Computed properties of Mo6BGe2 (P-31m)

This crystal was built from Mo2C (P-31m) by replacing C by Ge, then replacing 33.3% of the Ge by B in an ordered pattern.

Structure relaxed by r2SCAN in our DFT code. Relaxed separately: the hybrid HSE06 (our DFT code), PBEsol (our DFT code) and the machine-learned potential PET-MAD-S 1.6.

Computing times, on virtual CPUs of a shared AMD EPYC server
Method | k-points | One run
r2SCAN (our DFT code) | 6×6×5 | 41 s on 1 CPU
r2SCAN (VASP) | 6×6×5 | not given
PBEsol (our DFT code) | 6×6×5 | 21 s on 1 CPU
LAK (VASP) | 6×6×5 | not given
MS-PBEl (VASP) | 6×6×5 | not given
HSE06 (our DFT code) | 6×6×5 | 57 s on 4 CPUs
HISS (our DFT code) | 6×6×5 | 59 s on 4 CPUs
PET-MAD-S 1.6 | n/a | under 1 s on 1 CPU
One run is the wall time to compute the 9-atom cell from scratch, at fixed geometry with those k-points, plus any analysis of its bands, orbitals and charges, which differs between methods.

HSE06 tends to make a metal's bands too wide and its moments too large, so a GGA is often nearer to measurement. The density of states is a broadened average over interpolated bands, and can be 20% or more from the value at the Fermi level itself.

data_Mo6BGe2
_symmetry_space_group_name_H-M 'P-31m'
_symmetry_Int_Tables_number 162
_cell_length_a 5.27
_cell_length_b 5.27
_cell_length_c 6.197
_cell_angle_alpha 90
_cell_angle_beta 90
_cell_angle_gamma 120
loop_
_atom_site_label
_atom_site_fract_x
_atom_site_fract_y
_atom_site_fract_z
B1 0 0 0
Ge1 0.3333 0.6667 0.5
Mo1 0 0.3717 0.1628

At 0 K, r2SCAN finds no imaginary vibration at the zone centre, though PBEsol finds almost no stiffness against one strain. In r2SCAN it is unstable against its elements.

Formation energy (eV/atom): r2SCAN gives 0.233, HSE06 gives 0.259, PBEsol gives 0.189, PET-MAD-S 1.6 gives 0.256
Volume per atom (Å³): r2SCAN gives 16.56, HSE06 gives 16.44, PBEsol gives 15.96, PET-MAD-S 1.6 gives 16.40
Bulk modulus (GPa): HSE06 gives 161, PET-MAD-S 1.6 gives 143
Density of states within 0.4 eV of E_F (states/eV per atom): r2SCAN gives 0.64, HSE06 gives 0.47, PBEsol gives 0.77

It has no band gap in r2SCAN, and the states at the Fermi level are mainly Mo d. It has none in HSE06 or HISS either.